Relaxed structures from a DFT study of interstitial B in MoTe2 (P63/mmc)

They can include metastable forms and reference structures, such as a clean host or a free molecule. Learned potentials proposed many of the starting structures, and made any amorphous part.

A periodic cell (BMo18Te36, charge +3), relaxed in r2SCAN+rVV10:
55
Lattice="10.6266 0 0 5.3133 9.2029 0 0 0 14.1809" pbc="T T T"
Te 1.773 1.016 1.765
Te 5.313 1.015 1.765
Te 8.857 1.014 1.76
Te 3.543 4.084 1.759
Te 7.085 4.085 1.76
Te 10.627 4.084 1.761
Te 5.315 7.153 1.759
Te 8.857 7.153 1.764
Te 12.399 7.151 1.761
Mo 3.537 2.04 3.556
Mo 7.081 2.035 3.552
Mo 10.62 2.035 3.552
Mo 5.306 5.104 3.551
Mo 8.848 5.101 3.553
Mo 12.395 5.1 3.553
Mo 7.078 8.166 3.558
Mo 10.624 8.165 3.558
Mo 14.164 8.165 3.554
Te 1.769 1.02 5.342
Te 5.317 1.019 5.341
Te 8.856 1.015 5.34
Te 3.544 4.088 5.347
Te 7.082 4.085 5.342
Te 10.627 4.085 5.342
Te 5.313 7.15 5.348
Te 8.857 7.149 5.347
Te 12.403 7.149 5.346
Te 7.026 1.991 8.718
Te 10.694 1.977 8.706
Te 8.839 5.202 8.71
Te 3.545 2.043 8.832
Te 5.286 5.108 8.808
Te 12.394 5.099 8.808
Te 14.163 8.139 8.816
Te 7.087 8.178 8.821
Te 10.636 8.172 8.825
B 8.85 3.066 9.702
Mo 1.755 1.046 10.627
Mo 5.339 1.029 10.624
Mo 8.865 0.987 10.615
Mo 3.529 4.087 10.638
Mo 7.059 4.099 10.607
Mo 10.634 4.081 10.596
Mo 5.331 7.15 10.623
Mo 8.872 7.135 10.627
Mo 12.386 7.132 10.636
Te 3.544 2.031 12.431
Te 8.85 5.098 12.447
Te 14.166 8.139 12.446
Te 7.093 8.178 12.428
Te 10.623 8.174 12.434
Te 7.096 2.039 12.451
Te 10.617 2.036 12.458
Te 5.297 5.108 12.45
Te 12.38 5.093 12.454

A periodic cell (BMo18Te36, charge +1), relaxed in r2SCAN+rVV10:
55
Lattice="10.6266 0 0 5.3133 9.2029 0 0 0 14.1809" pbc="T T T"
Te 10.637 4.255 1.606
Te 5.317 6.988 1.642
Te 5.318 1.014 1.714
Te 7.129 4.055 1.749
Te 8.853 7.173 1.742
Te 12.418 7.181 1.716
Te 1.712 1.027 1.788
Te 8.928 1.021 1.792
Te 3.509 4.05 1.76
B 10.602 0.352 3.505
Mo 3.543 1.988 3.532
Mo 7.081 2.003 3.528
Mo 10.626 2.423 3.53
Mo 5.315 5.05 3.534
Mo 8.908 5.118 3.531
Mo 12.351 5.148 3.533
Mo 6.962 8.034 3.529
Mo 14.271 8.02 3.528
Mo 10.647 8.203 3.531
Te 1.705 1.02 5.267
Te 5.323 1.014 5.347
Te 8.927 1.022 5.262
Te 3.509 4.05 5.307
Te 7.13 4.053 5.315
Te 8.852 7.175 5.319
Te 12.421 7.184 5.345
Te 5.317 7.003 5.416
Te 10.637 4.253 5.458
Te 3.537 2.032 8.822
Te 7.087 2.031 8.823
Te 10.624 2.045 8.822
Te 5.312 5.095 8.825
Te 8.848 5.112 8.826
Te 12.402 5.11 8.825
Te 7.078 8.174 8.822
Te 10.625 8.174 8.826
Te 14.174 8.172 8.825
Mo 1.771 1.021 10.615
Mo 5.317 1.02 10.617
Mo 8.864 1.021 10.617
Mo 3.545 4.08 10.616
Mo 7.09 4.08 10.617
Mo 10.631 4.096 10.615
Mo 5.319 7.148 10.617
Mo 8.855 7.162 10.618
Mo 12.406 7.159 10.617
Te 3.535 2.032 12.411
Te 7.086 2.031 12.412
Te 10.626 2.046 12.408
Te 5.311 5.094 12.408
Te 8.85 5.11 12.407
Te 12.401 5.109 12.406
Te 7.078 8.175 12.41
Te 10.627 8.172 12.41
Te 14.173 8.171 12.409

A periodic cell (BMo18Te36, charge -1), relaxed in r2SCAN+rVV10:
55
Lattice="10.6266 0 0 5.3133 9.2029 0 0 0 14.1809" pbc="T T T"
Te 12.358 7.133 1.641
Te 7.112 4.106 1.744
Te 10.633 4.16 1.663
Te 8.914 7.132 1.659
Te 1.772 1.027 1.774
Te 5.316 1.001 1.758
Te 8.867 1.03 1.785
Te 3.526 4.102 1.755
Te 5.323 7.158 1.789
Mo 3.543 2.046 3.527
Mo 7.076 2.054 3.525
Mo 10.632 2.246 3.526
Mo 5.316 5.092 3.528
Mo 8.906 5.146 3.527
Mo 12.348 5.16 3.527
Mo 7.26 8.086 3.524
Mo 10.641 8.105 3.525
Mo 13.985 8.075 3.524
B 15.92 9.195 3.524
Te 1.769 1.024 5.275
Te 5.318 1.001 5.293
Te 8.866 1.029 5.265
Te 3.525 4.102 5.3
Te 7.112 4.104 5.309
Te 5.321 7.162 5.263
Te 10.634 4.16 5.39
Te 8.913 7.133 5.393
Te 12.359 7.135 5.411
Te 3.541 2.042 8.82
Te 7.082 2.043 8.821
Te 10.625 2.043 8.825
Te 5.311 5.111 8.82
Te 8.851 5.111 8.825
Te 12.398 5.113 8.824
Te 7.082 8.18 8.824
Te 10.627 8.182 8.828
Te 14.17 8.181 8.825
Mo 1.776 1.028 10.62
Mo 5.316 1.029 10.621
Mo 8.858 1.028 10.621
Mo 3.548 4.091 10.619
Mo 7.084 4.091 10.621
Mo 10.63 4.093 10.62
Mo 5.318 7.159 10.62
Mo 8.858 7.162 10.62
Mo 12.405 7.163 10.621
Te 3.54 2.044 12.421
Te 7.082 2.043 12.422
Te 10.626 2.044 12.417
Te 5.31 5.111 12.419
Te 8.851 5.11 12.415
Te 12.399 5.111 12.413
Te 7.081 8.18 12.416
Te 10.627 8.18 12.416
Te 14.171 8.18 12.416

A periodic cell (BMo18Te36, atomic moments summing to 1 μB), relaxed in r2SCAN+rVV10:
55
Lattice="10.6266 0 0 5.3133 9.2029 0 0 0 14.1809" pbc="T T T"
Te 10.633 4.209 1.631
Te 5.318 1.013 1.738
Te 7.122 4.079 1.748
Te 5.32 7.067 1.721
Te 8.892 7.153 1.698
Te 12.386 7.158 1.682
Te 1.729 1.016 1.786
Te 8.898 1.023 1.787
Te 3.513 4.074 1.757
B 10.621 0.216 3.529
Mo 3.536 2.014 3.529
Mo 7.084 2.028 3.529
Mo 10.625 2.346 3.531
Mo 5.313 5.058 3.531
Mo 8.912 5.133 3.53
Mo 12.344 5.15 3.531
Mo 7.137 8.062 3.529
Mo 14.112 8.061 3.529
Mo 10.645 8.159 3.529
Te 1.731 1.016 5.274
Te 5.319 1.014 5.319
Te 8.898 1.022 5.271
Te 3.513 4.073 5.303
Te 7.123 4.077 5.311
Te 5.32 7.067 5.338
Te 10.634 4.21 5.431
Te 8.892 7.153 5.362
Te 12.387 7.159 5.378
Te 3.538 2.037 8.819
Te 7.084 2.037 8.82
Te 10.624 2.043 8.822
Te 5.311 5.103 8.819
Te 8.849 5.11 8.825
Te 12.399 5.111 8.823
Te 7.08 8.175 8.821
Te 10.626 8.177 8.824
Te 14.172 8.175 8.822
Mo 1.773 1.023 10.616
Mo 5.316 1.023 10.617
Mo 8.86 1.023 10.617
Mo 3.546 4.085 10.616
Mo 7.086 4.086 10.617
Mo 10.63 4.094 10.616
Mo 5.318 7.152 10.616
Mo 8.857 7.161 10.617
Mo 12.404 7.161 10.616
Te 3.537 2.037 12.414
Te 7.084 2.036 12.414
Te 10.625 2.043 12.41
Te 5.311 5.102 12.413
Te 8.85 5.109 12.408
Te 12.4 5.11 12.408
Te 7.08 8.175 12.411
Te 10.626 8.176 12.411
Te 14.172 8.175 12.41

A periodic cell (BMo18Te36, atomic moments summing to 0.9 μB), relaxed in r2SCAN+rVV10:
55
Lattice="10.6266 0 0 5.3133 9.2029 0 0 0 14.1809" pbc="T T T"
Te 8.701 1.167 1.641
Te 8.953 7.112 1.668
Te 5.253 1.034 1.83
Te 3.492 4.082 1.754
Te 10.573 4.093 1.783
Te 7.046 4.154 1.802
Te 12.418 7.164 1.838
Te 1.694 0.983 1.863
Te 5.252 7.21 1.893
Mo 10.365 2.041 3.587
Mo 3.466 2.079 3.59
Mo 7.053 2.094 3.593
Mo 12.373 5.024 3.588
Mo 5.23 5.061 3.587
Mo 8.841 5.174 3.59
Mo 7.348 8.002 3.589
Mo 10.576 8.146 3.591
Mo 14.031 8.541 3.593
B 5.551 9.051 3.575
Te 1.692 0.979 5.314
Te 5.256 7.206 5.283
Te 12.42 7.158 5.342
Te 5.252 1.035 5.353
Te 3.491 4.083 5.423
Te 10.575 4.093 5.392
Te 7.044 4.153 5.377
Te 8.708 1.167 5.546
Te 8.949 7.112 5.513
Te 3.508 2.042 8.883
Te 10.6 2.046 8.885
Te 7.045 2.055 8.889
Te 5.282 5.12 8.883
Te 8.829 5.112 8.888
Te 12.372 5.118 8.886
Te 7.061 8.178 8.884
Te 10.606 8.184 8.885
Te 14.143 8.187 8.883
Mo 1.747 1.024 10.679
Mo 5.283 1.028 10.68
Mo 8.83 1.035 10.678
Mo 3.52 4.093 10.679
Mo 7.058 4.104 10.681
Mo 10.608 4.095 10.679
Mo 5.292 7.168 10.678
Mo 8.84 7.164 10.68
Mo 12.381 7.168 10.68
Te 3.508 2.042 12.476
Te 10.6 2.045 12.473
Te 7.047 2.052 12.47
Te 5.281 5.12 12.474
Te 8.832 5.111 12.472
Te 12.372 5.115 12.471
Te 7.06 8.178 12.475
Te 10.606 8.184 12.475
Te 14.145 8.189 12.474

A periodic cell (BMo38Te76, charge +1), relaxed in r2SCAN+rVV10:
115
Lattice="-12.3977 -9.2029 0 -14.1688 6.1353 0 -7.0844 0 -14.1809" pbc="T T T"
Te -19.48 -4.956 -12.552
Te -21.255 3.931 -12.524
Te -17.762 -8.185 -12.377
Te -26.578 -5.132 -12.42
Te -23.01 -5.115 -12.419
Te -15.957 -5.115 -12.42
Te -28.369 -2.071 -12.44
Te -24.821 -2.074 -12.437
Te -14.141 -2.057 -12.426
Te -10.609 -2.087 -12.44
Te -21.269 -2.032 -12.432
Te -17.682 -2.025 -12.429
Te -26.582 0.988 -12.43
Te -23.048 0.971 -12.433
Te -19.467 0.98 -12.439
Te -15.924 1.012 -12.438
Te -12.372 1.004 -12.439
Te -8.801 1.017 -12.371
Te -17.732 4.054 -12.441
B -7.103 0.342 -10.652
Mo -15.95 -7.172 -10.633
Mo -19.477 -6.793 -10.635
Mo -28.376 -4.107 -10.633
Mo -24.799 -4.104 -10.633
Mo -21.218 -4.067 -10.634
Mo -17.741 -4.065 -10.633
Mo -14.168 -4.105 -10.632
Mo -8.748 -1.199 -10.635
Mo -26.594 -1.062 -10.633
Mo -23.054 -1.049 -10.633
Mo -19.477 -1.034 -10.634
Mo -15.906 -1.018 -10.632
Mo -12.355 -1.034 -10.633
Mo -24.805 2.003 -10.633
Mo -21.254 1.986 -10.635
Mo -17.706 2.012 -10.634
Mo -14.152 2.015 -10.634
Mo -10.618 2.034 -10.634
Mo -19.593 4.944 -10.636
Te -17.763 -8.186 -8.893
Te -8.8 1.016 -8.898
Te -23.009 -5.115 -8.847
Te -15.957 -5.116 -8.845
Te -12.412 -5.147 -8.836
Te -28.368 -2.072 -8.826
Te -24.82 -2.072 -8.828
Te -14.141 -2.057 -8.839
Te -10.607 -2.086 -8.827
Te -21.268 -2.032 -8.835
Te -17.684 -2.026 -8.837
Te -23.046 0.972 -8.834
Te -19.466 0.98 -8.831
Te -15.922 1.013 -8.829
Te -12.371 1.005 -8.828
Te -17.734 4.055 -8.828
Te -14.181 4.07 -8.847
Te -19.481 -4.959 -8.716
Te -21.253 3.934 -8.747
Te -19.48 -7.152 -5.338
Te -15.946 -7.159 -5.344
Te -12.398 -7.156 -5.341
Te -24.795 -4.091 -5.339
Te -21.259 -4.084 -5.331
Te -17.709 -4.084 -5.335
Te -14.17 -4.09 -5.343
Te -10.625 -4.092 -5.341
Te -23.025 -1.024 -5.335
Te -19.484 -1.025 -5.333
Te -15.942 -1.022 -5.342
Te -12.394 -1.023 -5.346
Te -8.849 -1.02 -5.342
Te -5.314 -1.021 -5.338
Te -21.253 2.038 -5.332
Te -17.714 2.042 -5.341
Te -14.168 2.045 -5.341
Te -10.62 2.047 -5.343
Te -15.94 5.11 -5.342
Mo -12.393 1.021 -3.55
Mo -14.172 -8.18 -3.55
Mo -23.027 -5.114 -3.54
Mo -19.482 -5.109 -3.542
Mo -15.941 -5.114 -3.545
Mo -12.399 -5.109 -3.544
Mo -8.858 -5.115 -3.54
Mo -24.799 -2.045 -3.543
Mo -21.257 -2.043 -3.534
Mo -17.711 -2.043 -3.539
Mo -14.168 -2.042 -3.549
Mo -10.623 -2.043 -3.55
Mo -7.084 -2.047 -3.543
Mo -19.482 1.021 -3.539
Mo -15.942 1.022 -3.547
Mo -8.852 1.024 -3.543
Mo -5.313 1.024 -3.541
Mo -17.711 4.089 -3.545
Mo -14.169 4.09 -3.544
Te -12.402 -7.155 -1.751
Te -14.172 -4.084 -1.754
Te -10.624 -4.084 -1.751
Te -12.393 -1.024 -1.753
Te -14.166 2.039 -1.757
Te -15.939 5.114 -1.751
Te -15.935 -7.159 -1.747
Te -24.798 -4.088 -1.746
Te -21.254 -4.092 -1.742
Te -17.708 -4.09 -1.745
Te -7.085 -4.091 -1.743
Te -23.033 -1.023 -1.74
Te -19.483 -1.023 -1.741
Te -15.937 -1.021 -1.748
Te -8.853 -1.022 -1.748
Te -5.311 -1.023 -1.748
Te -17.709 2.045 -1.746
Te -10.625 2.042 -1.748
Te -7.083 2.047 -1.746

A periodic cell (BMo38Te76, charge -1), relaxed in r2SCAN+rVV10:
115
Lattice="-12.3977 -9.2029 0 -14.1688 6.1353 0 -7.0844 0 -14.1809" pbc="T T T"
Te -19.483 -5.031 -12.513
Te -10.701 -2.088 -12.512
Te -17.637 4.055 -12.51
Te -17.704 -8.176 -12.391
Te -26.535 -5.12 -12.426
Te -23 -5.105 -12.428
Te -15.958 -5.109 -12.432
Te -28.337 -2.067 -12.43
Te -14.184 -2.051 -12.434
Te -24.793 -2.044 -12.44
Te -21.259 -2.016 -12.426
Te -17.711 -2.028 -12.434
Te -26.588 1.004 -12.425
Te -23.043 1.039 -12.429
Te -19.468 1.04 -12.431
Te -15.927 1.02 -12.434
Te -12.389 1.002 -12.429
Te -8.851 1.019 -12.386
Te -21.252 4.093 -12.384
Mo -15.92 -7.15 -10.638
Mo -19.478 -6.951 -10.638
Mo -28.329 -4.127 -10.637
Mo -24.769 -4.081 -10.637
Mo -21.216 -4.068 -10.638
Mo -17.743 -4.074 -10.639
Mo -14.189 -4.092 -10.638
Mo -12.397 -1.063 -10.637
Mo -9.041 -1.129 -10.638
Mo -26.566 -1.046 -10.638
Mo -23.042 -1.007 -10.638
Mo -19.475 -1.001 -10.639
Mo -15.939 -1.02 -10.638
B -7.097 -0.008 -10.638
Mo -21.253 2.029 -10.639
Mo -14.153 2.031 -10.638
Mo -24.831 2.065 -10.637
Mo -17.678 2.071 -10.638
Mo -10.636 2.054 -10.638
Mo -19.299 5.015 -10.638
Te -17.704 -8.176 -8.887
Te -12.419 -5.13 -8.851
Te -21.258 -2.015 -8.851
Te -8.851 1.02 -8.889
Te -21.253 4.093 -8.892
Te -22.999 -5.105 -8.847
Te -15.959 -5.108 -8.845
Te -19.481 -5.03 -8.764
Te -28.336 -2.066 -8.844
Te -14.185 -2.052 -8.842
Te -10.7 -2.088 -8.763
Te -24.794 -2.043 -8.835
Te -17.712 -2.028 -8.844
Te -23.041 1.038 -8.847
Te -19.468 1.04 -8.846
Te -15.926 1.019 -8.842
Te -12.388 1.003 -8.846
Te -17.637 4.055 -8.766
Te -14.137 4.082 -8.849
Te -19.482 -7.158 -5.348
Te -15.94 -7.159 -5.348
Te -12.397 -7.158 -5.342
Te -24.794 -4.09 -5.34
Te -21.256 -4.087 -5.341
Te -17.708 -4.087 -5.342
Te -14.168 -4.091 -5.342
Te -10.629 -4.095 -5.342
Te -23.024 -1.022 -5.342
Te -19.482 -1.023 -5.343
Te -15.94 -1.021 -5.341
Te -12.402 -1.02 -5.342
Te -8.854 -1.022 -5.349
Te -5.313 -1.023 -5.346
Te -21.255 2.045 -5.349
Te -17.71 2.042 -5.342
Te -14.168 2.047 -5.341
Te -10.627 2.046 -5.345
Te -15.935 5.113 -5.341
Mo -10.627 -2.044 -3.551
Mo -14.171 -8.18 -3.546
Mo -23.023 -5.113 -3.542
Mo -19.481 -5.112 -3.55
Mo -15.94 -5.115 -3.546
Mo -12.399 -5.113 -3.541
Mo -8.855 -5.113 -3.546
Mo -24.796 -2.044 -3.544
Mo -21.255 -2.044 -3.543
Mo -17.711 -2.043 -3.543
Mo -14.171 -2.045 -3.545
Mo -7.086 -2.047 -3.55
Mo -19.485 1.023 -3.548
Mo -15.939 1.023 -3.543
Mo -12.398 1.024 -3.544
Mo -8.854 1.023 -3.549
Mo -5.313 1.023 -3.549
Mo -17.711 4.09 -3.548
Mo -14.167 4.091 -3.542
Te -10.623 -4.087 -1.75
Te -8.855 -1.023 -1.753
Te -5.316 -1.022 -1.755
Te -17.713 2.044 -1.75
Te -7.083 2.045 -1.751
Te -15.941 -7.16 -1.746
Te -12.4 -7.16 -1.746
Te -24.794 -4.088 -1.745
Te -21.247 -4.09 -1.749
Te -17.709 -4.091 -1.748
Te -14.172 -4.089 -1.748
Te -7.085 -4.09 -1.749
Te -23.025 -1.021 -1.744
Te -19.483 -1.021 -1.747
Te -15.94 -1.021 -1.745
Te -12.395 -1.023 -1.749
Te -14.168 2.047 -1.742
Te -10.623 2.041 -1.75
Te -15.94 5.113 -1.748

A periodic cell (BMo38Te76, atomic moments summing to 0.9 μB), relaxed in r2SCAN+rVV10:
115
Lattice="-12.3977 -9.2029 0 -14.1688 6.1353 0 -7.0844 0 -14.1809" pbc="T T T"
Te -19.478 -4.971 -12.533
Te -10.65 -2.071 -12.477
Te -17.676 4.067 -12.473
Te -17.741 -8.17 -12.381
Te -26.552 -5.111 -12.42
Te -22.999 -5.098 -12.419
Te -15.959 -5.102 -12.422
Te -28.353 -2.054 -12.43
Te -24.805 -2.044 -12.438
Te -21.259 -2.006 -12.425
Te -17.69 -2.009 -12.43
Te -14.154 -2.04 -12.425
Te -26.583 1.01 -12.427
Te -23.045 1.022 -12.43
Te -19.459 1.027 -12.431
Te -15.914 1.031 -12.435
Te -12.371 1.021 -12.433
Te -8.816 1.032 -12.38
Te -21.248 4.016 -12.449
Mo -15.94 -7.152 -10.633
Mo -19.478 -6.837 -10.634
Mo -28.35 -4.103 -10.632
Mo -24.78 -4.075 -10.633
Mo -17.743 -4.05 -10.633
Mo -14.179 -4.088 -10.634
Mo -21.211 -4.049 -10.634
Mo -8.91 -1.137 -10.634
Mo -26.577 -1.039 -10.633
Mo -23.049 -1.013 -10.634
Mo -19.47 -1 -10.634
Mo -15.919 -1.002 -10.633
Mo -12.366 -1.03 -10.633
B -7.085 0.237 -10.634
Mo -21.25 2.01 -10.634
Mo -14.144 2.037 -10.632
Mo -24.821 2.053 -10.634
Mo -17.68 2.055 -10.632
Mo -10.618 2.053 -10.633
Mo -19.42 5.001 -10.634
Te -17.74 -8.169 -8.886
Te -8.816 1.033 -8.887
Te -22.998 -5.096 -8.846
Te -15.96 -5.1 -8.845
Te -12.414 -5.124 -8.841
Te -28.352 -2.054 -8.835
Te -10.649 -2.072 -8.791
Te -24.804 -2.044 -8.828
Te -21.259 -2.005 -8.842
Te -17.693 -2.011 -8.836
Te -14.155 -2.041 -8.841
Te -23.045 1.021 -8.839
Te -19.46 1.027 -8.836
Te -15.914 1.029 -8.83
Te -12.371 1.019 -8.833
Te -21.249 4.016 -8.82
Te -17.677 4.068 -8.793
Te -14.153 4.091 -8.845
Te -19.479 -4.972 -8.734
Te -19.481 -7.155 -5.341
Te -15.944 -7.159 -5.345
Te -12.398 -7.157 -5.341
Te -24.794 -4.092 -5.339
Te -21.257 -4.086 -5.336
Te -17.708 -4.085 -5.337
Te -14.17 -4.091 -5.342
Te -10.627 -4.093 -5.341
Te -23.025 -1.024 -5.338
Te -19.483 -1.024 -5.337
Te -15.941 -1.022 -5.341
Te -12.398 -1.022 -5.342
Te -8.852 -1.021 -5.344
Te -5.314 -1.022 -5.341
Te -21.254 2.042 -5.341
Te -17.712 2.042 -5.34
Te -14.167 2.045 -5.34
Te -10.623 2.045 -5.343
Te -15.938 5.111 -5.341
Mo -14.171 -8.18 -3.547
Mo -23.024 -5.113 -3.541
Mo -19.481 -5.11 -3.544
Mo -15.94 -5.115 -3.545
Mo -12.398 -5.111 -3.543
Mo -8.855 -5.114 -3.543
Mo -24.796 -2.045 -3.544
Mo -21.255 -2.043 -3.538
Mo -17.71 -2.043 -3.54
Mo -14.169 -2.044 -3.546
Mo -10.624 -2.044 -3.549
Mo -7.084 -2.047 -3.546
Mo -19.483 1.022 -3.543
Mo -15.939 1.022 -3.544
Mo -12.395 1.022 -3.546
Mo -8.853 1.023 -3.545
Mo -5.312 1.024 -3.543
Mo -17.71 4.089 -3.546
Mo -14.167 4.089 -3.543
Te -14.173 -4.087 -1.75
Te -10.624 -4.086 -1.751
Te -12.395 -1.024 -1.751
Te -5.314 -1.023 -1.75
Te -15.938 -7.16 -1.746
Te -12.401 -7.158 -1.749
Te -24.796 -4.089 -1.746
Te -21.251 -4.09 -1.745
Te -17.709 -4.091 -1.746
Te -7.086 -4.091 -1.746
Te -23.03 -1.022 -1.741
Te -19.484 -1.022 -1.744
Te -15.938 -1.021 -1.746
Te -8.854 -1.023 -1.749
Te -17.711 2.044 -1.748
Te -14.167 2.043 -1.747
Te -10.625 2.042 -1.749
Te -7.084 2.046 -1.747
Te -15.94 5.113 -1.749

A periodic cell (BMo18Te36, charge +1), relaxed in HSE06:
55
Lattice="10.6266 0 0 5.3133 9.2029 0 0 0 14.1809" pbc="T T T"
Te 10.637 4.254 1.629
Te 5.317 1.014 1.737
Te 5.317 6.988 1.665
Te 12.417 7.18 1.739
Te 1.711 1.026 1.811
Te 8.927 1.02 1.815
Te 3.508 4.05 1.783
Te 7.128 4.054 1.772
Te 8.852 7.173 1.764
B 10.602 0.352 3.505
Mo 3.544 1.989 3.532
Mo 7.082 2.004 3.528
Mo 10.627 2.423 3.53
Mo 5.315 5.051 3.534
Mo 8.908 5.119 3.531
Mo 12.352 5.149 3.533
Mo 6.963 8.035 3.529
Mo 14.271 8.02 3.528
Mo 10.648 8.203 3.531
Te 1.704 1.019 5.244
Te 8.926 1.022 5.239
Te 5.322 1.013 5.324
Te 3.508 4.049 5.284
Te 7.13 4.052 5.292
Te 8.851 7.174 5.296
Te 12.42 7.183 5.322
Te 10.636 4.252 5.435
Te 5.316 7.003 5.393
Te 3.538 2.032 8.845
Te 7.088 2.032 8.846
Te 10.625 2.045 8.845
Te 5.313 5.096 8.848
Te 8.848 5.112 8.849
Te 12.403 5.111 8.848
Te 7.079 8.174 8.845
Te 10.626 8.175 8.849
Te 14.175 8.173 8.848
Mo 1.77 1.02 10.615
Mo 5.316 1.019 10.617
Mo 8.863 1.02 10.617
Mo 3.544 4.08 10.616
Mo 7.089 4.08 10.617
Mo 10.63 4.095 10.615
Mo 5.319 7.148 10.617
Mo 8.855 7.161 10.618
Mo 12.405 7.159 10.617
Te 3.536 2.033 12.388
Te 7.087 2.032 12.389
Te 10.627 2.047 12.385
Te 5.312 5.095 12.385
Te 8.85 5.111 12.384
Te 12.402 5.109 12.384
Te 7.079 8.175 12.387
Te 10.627 8.173 12.387
Te 14.174 8.172 12.386

A periodic cell (BMo18Te36, charge -1), relaxed in HSE06:
55
Lattice="10.6266 0 0 5.3133 9.2029 0 0 0 14.1809" pbc="T T T"
Te 10.632 4.16 1.686
Te 8.913 7.132 1.682
Te 12.357 7.133 1.664
Te 1.771 1.026 1.797
Te 5.316 1 1.781
Te 8.866 1.029 1.808
Te 3.526 4.102 1.778
Te 7.111 4.105 1.767
Te 5.322 7.157 1.812
Mo 3.544 2.046 3.527
Mo 7.077 2.054 3.525
Mo 10.633 2.246 3.526
Mo 5.317 5.093 3.528
Mo 8.906 5.146 3.527
Mo 12.349 5.16 3.527
Mo 7.261 8.087 3.524
Mo 10.641 8.105 3.525
Mo 13.985 8.075 3.524
B 15.92 9.195 3.524
Te 8.865 1.029 5.242
Te 5.321 7.161 5.239
Te 1.768 1.023 5.252
Te 5.317 1 5.27
Te 3.524 4.101 5.277
Te 7.111 4.103 5.286
Te 10.633 4.16 5.367
Te 8.912 7.132 5.37
Te 12.358 7.134 5.388
Te 3.542 2.043 8.843
Te 7.083 2.043 8.845
Te 10.626 2.044 8.848
Te 5.312 5.112 8.843
Te 8.851 5.111 8.848
Te 12.399 5.113 8.847
Te 7.083 8.181 8.847
Te 14.171 8.182 8.848
Te 10.627 8.182 8.851
Mo 1.776 1.027 10.62
Mo 5.315 1.028 10.621
Mo 8.857 1.028 10.621
Mo 3.547 4.09 10.619
Mo 7.084 4.091 10.621
Mo 10.629 4.093 10.62
Mo 5.318 7.158 10.62
Mo 8.857 7.161 10.62
Mo 12.404 7.162 10.621
Te 3.541 2.045 12.398
Te 7.083 2.044 12.399
Te 10.626 2.045 12.394
Te 5.311 5.112 12.397
Te 8.852 5.111 12.392
Te 12.4 5.112 12.39
Te 7.082 8.18 12.393
Te 10.627 8.18 12.393
Te 14.172 8.181 12.393

A periodic cell (BMo18Te36, net moment 1 μB), relaxed in HSE06:
55
Lattice="10.6266 0 0 5.3133 9.2029 0 0 0 14.1809" pbc="T T T"
Te 10.633 4.212 1.651
Te 5.323 7.061 1.741
Te 8.889 7.156 1.725
Te 12.387 7.159 1.707
Te 1.729 1.015 1.809
Te 5.321 1.014 1.758
Te 8.906 1.018 1.814
Te 3.514 4.071 1.781
Te 7.125 4.079 1.772
B 10.612 0.224 3.53
Mo 3.539 2.011 3.529
Mo 7.089 2.027 3.529
Mo 10.627 2.353 3.532
Mo 5.316 5.058 3.531
Mo 8.915 5.134 3.531
Mo 12.344 5.149 3.531
Mo 7.127 8.062 3.53
Mo 14.125 8.055 3.53
Mo 10.647 8.165 3.53
Te 8.905 1.019 5.246
Te 1.73 1.015 5.25
Te 5.322 1.014 5.3
Te 3.513 4.07 5.28
Te 7.125 4.076 5.289
Te 5.324 7.061 5.321
Te 8.889 7.157 5.336
Te 10.634 4.212 5.412
Te 12.387 7.158 5.353
Te 3.539 2.037 8.842
Te 7.085 2.036 8.844
Te 10.625 2.043 8.847
Te 5.312 5.102 8.843
Te 8.85 5.111 8.848
Te 12.401 5.111 8.847
Te 7.08 8.178 8.844
Te 10.626 8.178 8.848
Te 14.173 8.177 8.845
Mo 1.773 1.022 10.616
Mo 5.315 1.024 10.617
Mo 8.859 1.022 10.617
Mo 3.546 4.084 10.616
Mo 7.087 4.084 10.616
Mo 10.629 4.094 10.616
Mo 5.318 7.153 10.615
Mo 8.855 7.161 10.616
Mo 12.405 7.16 10.616
Te 3.538 2.037 12.391
Te 7.085 2.037 12.39
Te 10.625 2.044 12.386
Te 5.312 5.103 12.388
Te 8.85 5.111 12.384
Te 12.401 5.111 12.384
Te 7.08 8.177 12.387
Te 10.627 8.176 12.386
Te 14.173 8.175 12.387

A periodic cell (BMo18Te36, charge +3), relaxed in HSE06:
55
Lattice="10.6266 0 0 5.3133 9.2029 0 0 0 14.1809" pbc="T T T"
Te 1.771 1.016 1.786
Te 5.312 1.015 1.786
Te 8.856 1.014 1.782
Te 3.542 4.084 1.782
Te 7.084 4.085 1.783
Te 10.626 4.084 1.783
Te 5.314 7.152 1.782
Te 8.855 7.152 1.785
Te 12.398 7.151 1.783
Mo 3.537 2.038 3.554
Mo 7.081 2.035 3.55
Mo 10.621 2.035 3.551
Mo 5.307 5.103 3.551
Mo 8.85 5.102 3.552
Mo 12.395 5.101 3.551
Mo 7.079 8.168 3.555
Mo 10.624 8.167 3.554
Mo 14.165 8.167 3.552
Te 1.769 1.018 5.318
Te 5.316 1.017 5.318
Te 8.855 1.014 5.316
Te 3.543 4.087 5.321
Te 7.082 4.083 5.316
Te 10.627 4.084 5.317
Te 5.312 7.15 5.322
Te 8.856 7.149 5.321
Te 12.401 7.149 5.321
Te 7.026 1.995 8.731
Te 10.693 1.98 8.72
Te 8.842 5.197 8.725
Te 5.291 5.109 8.839
Te 12.393 5.099 8.838
Te 14.165 8.143 8.844
Te 7.085 8.176 8.848
Te 3.545 2.046 8.86
Te 10.637 8.171 8.852
B 8.852 3.065 9.69
Mo 1.752 1.044 10.629
Mo 5.341 1.03 10.627
Mo 8.864 0.993 10.616
Mo 3.53 4.089 10.642
Mo 7.065 4.095 10.613
Mo 10.628 4.077 10.603
Mo 5.329 7.15 10.629
Mo 8.87 7.131 10.629
Mo 12.389 7.133 10.639
Te 3.544 2.031 12.408
Te 7.096 2.04 12.432
Te 10.618 2.034 12.438
Te 5.301 5.107 12.43
Te 8.85 5.1 12.429
Te 12.379 5.092 12.431
Te 14.167 8.146 12.425
Te 7.096 8.178 12.407
Te 10.623 8.174 12.412
